Relaxed structures: PtTiNb2S8

Biaxial strain was applied to PtTiNb2S8 in the (0001) plane. Positive strain is tensile. The atoms and the rest of the lattice relaxed, so that the only stress is the imposed one.

PtTiNb2S8 (P3m1), relaxed in LDA (GPAW):
{"group": "P3m1", "cell": {"a": 3.363, "c": 21.712}, "sites": [["Nb", "1a", 0, 0, 0.0061], ["Nb", "1a", 0, 0, 0.7474], ["Pt", "1a", 0, 0, 0.2526], ["S", "1b", "1/3", "2/3", 0.0755], ["S", "1b", "1/3", "2/3", 0.3125], ["S", "1b", "1/3", "2/3", 0.5587], ["S", "1b", "1/3", "2/3", 0.8169], ["S", "1c", "2/3", "1/3", 0.1927], ["S", "1c", "2/3", "1/3", 0.4291], ["S", "1c", "2/3", "1/3", 0.678], ["S", "1c", "2/3", "1/3", 0.9366], ["Ti", "1a", 0, 0, 0.4939]]}

PtTiNb2S8 (P3m1), relaxed in r2SCAN+D3(BJ)-ATM (our DFT code):
{"group": "P3m1", "cell": {"a": 3.429, "c": 23.029}, "sites": [["Nb", "1a", 0, 0, 0.0045], ["Nb", "1a", 0, 0, 0.7478], ["Pt", "1a", 0, 0, 0.2519], ["S", "1b", "1/3", "2/3", 0.0697], ["S", "1b", "1/3", "2/3", 0.3081], ["S", "1b", "1/3", "2/3", 0.5566], ["S", "1b", "1/3", "2/3", 0.813], ["S", "1c", "2/3", "1/3", 0.1957], ["S", "1c", "2/3", "1/3", 0.4352], ["S", "1c", "2/3", "1/3", 0.6826], ["S", "1c", "2/3", "1/3", 0.9392], ["Ti", "1a", 0, 0, 0.4958]]}

PtTiNb2S8 (P3m1), -1.2% biaxial strain in the (0001) plane, relaxed in r2SCAN+D3(BJ) (our DFT code):
{"group": "P3m1", "cell": {"a": 3.384, "c": 22.968}, "sites": [["Nb", "1a", 0, 0, 0.0042], ["Nb", "1a", 0, 0, 0.7477], ["Pt", "1a", 0, 0, 0.2519], ["S", "1b", "1/3", "2/3", 0.0703], ["S", "1b", "1/3", "2/3", 0.3094], ["S", "1b", "1/3", "2/3", 0.5577], ["S", "1b", "1/3", "2/3", 0.8139], ["S", "1c", "2/3", "1/3", 0.1945], ["S", "1c", "2/3", "1/3", 0.4346], ["S", "1c", "2/3", "1/3", 0.6816], ["S", "1c", "2/3", "1/3", 0.938], ["Ti", "1a", 0, 0, 0.4961]]}

PtTiNb2S8 (P3m1), -1.2% biaxial strain in the (0001) plane, relaxed in rVV10 (our DFT code):
{"group": "P3m1", "cell": {"a": 3.432, "c": 23.041}, "sites": [["Nb", "1a", 0, 0, 0.0045], ["Nb", "1a", 0, 0, 0.7476], ["Pt", "1a", 0, 0, 0.2521], ["S", "1b", "1/3", "2/3", 0.0713], ["S", "1b", "1/3", "2/3", 0.3107], ["S", "1b", "1/3", "2/3", 0.5577], ["S", "1b", "1/3", "2/3", 0.8145], ["S", "1c", "2/3", "1/3", 0.1935], ["S", "1c", "2/3", "1/3", 0.4338], ["S", "1c", "2/3", "1/3", 0.6809], ["S", "1c", "2/3", "1/3", 0.9376], ["Ti", "1a", 0, 0, 0.4957]]}

PtTiNb2S8 (P3m1), -1.2% biaxial strain in the (0001) plane, relaxed in HSE06+D3(BJ) (our DFT code):
{"group": "P3m1", "cell": {"a": 3.328, "c": 22.084}, "sites": [["Nb", "1a", 0, 0, 0.0046], ["Nb", "1a", 0, 0, 0.7482], ["Pt", "1a", 0, 0, 0.2512], ["S", "1b", "1/3", "2/3", 0.0736], ["S", "1b", "1/3", "2/3", 0.3111], ["S", "1b", "1/3", "2/3", 0.5601], ["S", "1b", "1/3", "2/3", 0.8174], ["S", "1c", "2/3", "1/3", 0.1913], ["S", "1c", "2/3", "1/3", 0.432], ["S", "1c", "2/3", "1/3", 0.6792], ["S", "1c", "2/3", "1/3", 0.9354], ["Ti", "1a", 0, 0, 0.496]]}

PtTiNb2S8 (P3m1), -1.2% biaxial strain in the (0001) plane, relaxed in LDA (SIESTA):
{"group": "P3m1", "cell": {"a": 3.331, "c": 21.893}, "sites": [["Nb", "1a", 0, 0, 0.0058], ["Nb", "1a", 0, 0, 0.7471], ["Pt", "1a", 0, 0, 0.2528], ["S", "1b", "1/3", "2/3", 0.0758], ["S", "1b", "1/3", "2/3", 0.3142], ["S", "1b", "1/3", "2/3", 0.5596], ["S", "1b", "1/3", "2/3", 0.8173], ["S", "1c", "2/3", "1/3", 0.1913], ["S", "1c", "2/3", "1/3", 0.429], ["S", "1c", "2/3", "1/3", 0.6772], ["S", "1c", "2/3", "1/3", 0.9357], ["Ti", "1a", 0, 0, 0.4942]]}

PtTiNb2S8 (P3m1), +1.2% biaxial strain in the (0001) plane, relaxed in r2SCAN+D3(BJ) (our DFT code):
{"group": "P3m1", "cell": {"a": 3.466, "c": 22.592}, "sites": [["Nb", "1a", 0, 0, 0.0054], ["Nb", "1a", 0, 0, 0.7479], ["Pt", "1a", 0, 0, 0.2518], ["S", "1b", "1/3", "2/3", 0.0711], ["S", "1b", "1/3", "2/3", 0.3081], ["S", "1b", "1/3", "2/3", 0.5559], ["S", "1b", "1/3", "2/3", 0.8137], ["S", "1c", "2/3", "1/3", 0.1956], ["S", "1c", "2/3", "1/3", 0.4337], ["S", "1c", "2/3", "1/3", 0.6823], ["S", "1c", "2/3", "1/3", 0.9397], ["Ti", "1a", 0, 0, 0.4948]]}

PtTiNb2S8 (P3m1), +1.2% biaxial strain in the (0001) plane, relaxed in rVV10 (our DFT code):
{"group": "P3m1", "cell": {"a": 3.515, "c": 22.621}, "sites": [["Nb", "1a", 0, 0, 0.0056], ["Nb", "1a", 0, 0, 0.7478], ["Pt", "1a", 0, 0, 0.252], ["S", "1b", "1/3", "2/3", 0.072], ["S", "1b", "1/3", "2/3", 0.3095], ["S", "1b", "1/3", "2/3", 0.5562], ["S", "1b", "1/3", "2/3", 0.8143], ["S", "1c", "2/3", "1/3", 0.1945], ["S", "1c", "2/3", "1/3", 0.4328], ["S", "1c", "2/3", "1/3", 0.6815], ["S", "1c", "2/3", "1/3", 0.9391], ["Ti", "1a", 0, 0, 0.4945]]}

PtTiNb2S8 (P3m1), +1.2% biaxial strain in the (0001) plane, relaxed in HSE06+D3(BJ) (our DFT code):
{"group": "P3m1", "cell": {"a": 3.408, "c": 21.758}, "sites": [["Nb", "1a", 0, 0, 0.0059], ["Nb", "1a", 0, 0, 0.7485], ["Pt", "1a", 0, 0, 0.251], ["S", "1b", "1/3", "2/3", 0.0744], ["S", "1b", "1/3", "2/3", 0.3096], ["S", "1b", "1/3", "2/3", 0.5582], ["S", "1b", "1/3", "2/3", 0.8171], ["S", "1c", "2/3", "1/3", 0.1925], ["S", "1c", "2/3", "1/3", 0.431], ["S", "1c", "2/3", "1/3", 0.68], ["S", "1c", "2/3", "1/3", 0.9372], ["Ti", "1a", 0, 0, 0.4946]]}

PtTiNb2S8 (P3m1), +1.2% biaxial strain in the (0001) plane, relaxed in LDA (SIESTA):
{"group": "P3m1", "cell": {"a": 3.412, "c": 21.489}, "sites": [["Nb", "1a", 0, 0, 0.0071], ["Nb", "1a", 0, 0, 0.7474], ["Pt", "1a", 0, 0, 0.2526], ["S", "1b", "1/3", "2/3", 0.0768], ["S", "1b", "1/3", "2/3", 0.3128], ["S", "1b", "1/3", "2/3", 0.5577], ["S", "1b", "1/3", "2/3", 0.8172], ["S", "1c", "2/3", "1/3", 0.1924], ["S", "1c", "2/3", "1/3", 0.4279], ["S", "1c", "2/3", "1/3", 0.6778], ["S", "1c", "2/3", "1/3", 0.9374], ["Ti", "1a", 0, 0, 0.4929]]}

PtTiNb2S8 (P3m1), +2.4% biaxial strain in the (0001) plane, relaxed in r2SCAN+D3(BJ) (our DFT code):
{"group": "P3m1", "cell": {"a": 3.507, "c": 22.401}, "sites": [["Nb", "1a", 0, 0, 0.006], ["Nb", "1a", 0, 0, 0.748], ["Pt", "1a", 0, 0, 0.2518], ["S", "1b", "1/3", "2/3", 0.0715], ["S", "1b", "1/3", "2/3", 0.3075], ["S", "1b", "1/3", "2/3", 0.555], ["S", "1b", "1/3", "2/3", 0.8136], ["S", "1c", "2/3", "1/3", 0.1961], ["S", "1c", "2/3", "1/3", 0.4332], ["S", "1c", "2/3", "1/3", 0.6826], ["S", "1c", "2/3", "1/3", 0.9405], ["Ti", "1a", 0, 0, 0.4941]]}

PtTiNb2S8 (P3m1), +2.4% biaxial strain in the (0001) plane, relaxed in rVV10 (our DFT code):
{"group": "P3m1", "cell": {"a": 3.557, "c": 22.413}, "sites": [["Nb", "1a", 0, 0, 0.0061], ["Nb", "1a", 0, 0, 0.7479], ["Pt", "1a", 0, 0, 0.252], ["S", "1b", "1/3", "2/3", 0.0723], ["S", "1b", "1/3", "2/3", 0.309], ["S", "1b", "1/3", "2/3", 0.5554], ["S", "1b", "1/3", "2/3", 0.8142], ["S", "1c", "2/3", "1/3", 0.195], ["S", "1c", "2/3", "1/3", 0.4324], ["S", "1c", "2/3", "1/3", 0.6818], ["S", "1c", "2/3", "1/3", 0.9398], ["Ti", "1a", 0, 0, 0.4939]]}

PtTiNb2S8 (P3m1), +2.4% biaxial strain in the (0001) plane, relaxed in LDA (GPAW):
{"group": "P3m1", "cell": {"a": 3.444, "c": 21.333}, "sites": [["Nb", "1a", 0, 0, 0.0074], ["Nb", "1a", 0, 0, 0.7477], ["Pt", "1a", 0, 0, 0.2524], ["S", "1b", "1/3", "2/3", 0.0765], ["S", "1b", "1/3", "2/3", 0.311], ["S", "1b", "1/3", "2/3", 0.5567], ["S", "1b", "1/3", "2/3", 0.8168], ["S", "1c", "2/3", "1/3", 0.1938], ["S", "1c", "2/3", "1/3", 0.428], ["S", "1c", "2/3", "1/3", 0.6788], ["S", "1c", "2/3", "1/3", 0.9384], ["Ti", "1a", 0, 0, 0.4925]]}

PtTiNb2S8 (P3m1), +2.4% biaxial strain in the (0001) plane, relaxed in r2SCAN+D3(BJ)-ATM (our DFT code):
{"group": "P3m1", "cell": {"a": 3.512, "c": 22.628}, "sites": [["Nb", "1a", 0, 0, 0.0057], ["Nb", "1a", 0, 0, 0.748], ["Pt", "1a", 0, 0, 0.2518], ["S", "1b", "1/3", "2/3", 0.0705], ["S", "1b", "1/3", "2/3", 0.3069], ["S", "1b", "1/3", "2/3", 0.5548], ["S", "1b", "1/3", "2/3", 0.8129], ["S", "1c", "2/3", "1/3", 0.1967], ["S", "1c", "2/3", "1/3", 0.4342], ["S", "1c", "2/3", "1/3", 0.6833], ["S", "1c", "2/3", "1/3", 0.9408], ["Ti", "1a", 0, 0, 0.4945]]}

PtTiNb2S8 (P3m1), +2.4% biaxial strain in the (0001) plane, relaxed in HSE06+D3(BJ) (our DFT code):
{"group": "P3m1", "cell": {"a": 3.449, "c": 21.591}, "sites": [["Nb", "1a", 0, 0, 0.0065], ["Nb", "1a", 0, 0, 0.7486], ["Pt", "1a", 0, 0, 0.251], ["S", "1b", "1/3", "2/3", 0.0747], ["S", "1b", "1/3", "2/3", 0.3089], ["S", "1b", "1/3", "2/3", 0.5572], ["S", "1b", "1/3", "2/3", 0.8169], ["S", "1c", "2/3", "1/3", 0.1931], ["S", "1c", "2/3", "1/3", 0.4306], ["S", "1c", "2/3", "1/3", 0.6804], ["S", "1c", "2/3", "1/3", 0.9381], ["Ti", "1a", 0, 0, 0.4939]]}

PtTiNb2S8 (P3m1), +2.4% biaxial strain in the (0001) plane, other dimensions held, relaxed in r2SCAN+D3(BJ) (our DFT code):
{"group": "P3m1", "cell": {"a": 3.507, "c": 22.782}, "sites": [["Nb", "1a", 0, 0, 0.0056], ["Nb", "1a", 0, 0, 0.748], ["Pt", "1a", 0, 0, 0.2517], ["S", "1b", "1/3", "2/3", 0.07], ["S", "1b", "1/3", "2/3", 0.3067], ["S", "1b", "1/3", "2/3", 0.5546], ["S", "1b", "1/3", "2/3", 0.8126], ["S", "1c", "2/3", "1/3", 0.1968], ["S", "1c", "2/3", "1/3", 0.4346], ["S", "1c", "2/3", "1/3", 0.6836], ["S", "1c", "2/3", "1/3", 0.9411], ["Ti", "1a", 0, 0, 0.4946]]}

PtTiNb2S8 (P3m1), +2.4% biaxial strain in the (0001) plane, other dimensions held, relaxed in rVV10 (our DFT code):
{"group": "P3m1", "cell": {"a": 3.557, "c": 22.831}, "sites": [["Nb", "1a", 0, 0, 0.0058], ["Nb", "1a", 0, 0, 0.748], ["Pt", "1a", 0, 0, 0.2519], ["S", "1b", "1/3", "2/3", 0.0709], ["S", "1b", "1/3", "2/3", 0.308], ["S", "1b", "1/3", "2/3", 0.5548], ["S", "1b", "1/3", "2/3", 0.8132], ["S", "1c", "2/3", "1/3", 0.1958], ["S", "1c", "2/3", "1/3", 0.4338], ["S", "1c", "2/3", "1/3", 0.6829], ["S", "1c", "2/3", "1/3", 0.9406], ["Ti", "1a", 0, 0, 0.4943]]}

PtTiNb2S8 (P3m1), +2.4% biaxial strain in the (0001) plane, other dimensions held, relaxed in HSE06+D3(BJ) (our DFT code):
{"group": "P3m1", "cell": {"a": 3.449, "c": 21.927}, "sites": [["Nb", "1a", 0, 0, 0.0061], ["Nb", "1a", 0, 0, 0.7487], ["Pt", "1a", 0, 0, 0.2509], ["S", "1b", "1/3", "2/3", 0.0734], ["S", "1b", "1/3", "2/3", 0.3081], ["S", "1b", "1/3", "2/3", 0.5568], ["S", "1b", "1/3", "2/3", 0.8161], ["S", "1c", "2/3", "1/3", 0.1937], ["S", "1c", "2/3", "1/3", 0.4319], ["S", "1c", "2/3", "1/3", 0.6813], ["S", "1c", "2/3", "1/3", 0.9387], ["Ti", "1a", 0, 0, 0.4943]]}

PtTiNb2S8 (P3m1), +2.4% biaxial strain in the (0001) plane, other dimensions held, relaxed in LDA (SIESTA):
{"group": "P3m1", "cell": {"a": 3.453, "c": 21.688}, "sites": [["Nb", "1a", 0, 0, 0.0076], ["Nb", "1a", 0, 0, 0.7477], ["Pt", "1a", 0, 0, 0.2522], ["S", "1b", "1/3", "2/3", 0.0759], ["S", "1b", "1/3", "2/3", 0.311], ["S", "1b", "1/3", "2/3", 0.5561], ["S", "1b", "1/3", "2/3", 0.8161], ["S", "1c", "2/3", "1/3", 0.1935], ["S", "1c", "2/3", "1/3", 0.4287], ["S", "1c", "2/3", "1/3", 0.6795], ["S", "1c", "2/3", "1/3", 0.9392], ["Ti", "1a", 0, 0, 0.4925]]}
